Relaxed structures: Hf2MnIr

In Hf2MnIr, one Ir atom in 8 was replaced by Co, Ni or Cu. All runs used one cell of 32 atoms, in which the atoms and the lattice relaxed.

Co substituting for Ir in Hf2MnIr (Fm-3m), 1 in 8, spin-polarized, relaxed in PBEsol:
{"group": "Fm-3m", "cell": {"a": 12.693}, "sites": [["Co", "4b", 0, 0, 0.5], ["Hf", "32f", 0.1233, 0.1233, 0.3767], ["Hf", "32f", 0.1254, 0.1254, 0.1254], ["Ir", "4a", 0, 0, 0], ["Ir", "24d", 0, 0.25, 0.25], ["Mn", "8c", 0.25, 0.25, 0.25], ["Mn", "24e", 0, 0, 0.2501]]}

Ni substituting for Ir in Hf2MnIr (Fm-3m), 1 in 8, spin-polarized, relaxed in PBEsol:
{"group": "Fm-3m", "cell": {"a": 12.701}, "sites": [["Hf", "32f", 0.1235, 0.1235, 0.3765], ["Hf", "32f", 0.1252, 0.1252, 0.1252], ["Ir", "4a", 0, 0, 0], ["Ir", "24d", 0, 0.25, 0.25], ["Mn", "8c", 0.25, 0.25, 0.25], ["Mn", "24e", 0, 0, 0.2499], ["Ni", "4b", 0, 0, 0.5]]}

Cu substituting for Ir in Hf2MnIr (Fm-3m), 1 in 8, relaxed in PBEsol:
{"group": "Fm-3m", "cell": {"a": 12.712}, "sites": [["Cu", "4b", 0, 0, 0.5], ["Hf", "32f", 0.1237, 0.1237, 0.3763], ["Hf", "32f", 0.1251, 0.1251, 0.1251], ["Ir", "4a", 0, 0, 0], ["Ir", "24d", 0, 0.25, 0.25], ["Mn", "8c", 0.25, 0.25, 0.25], ["Mn", "24e", 0, 0, 0.2495]]}
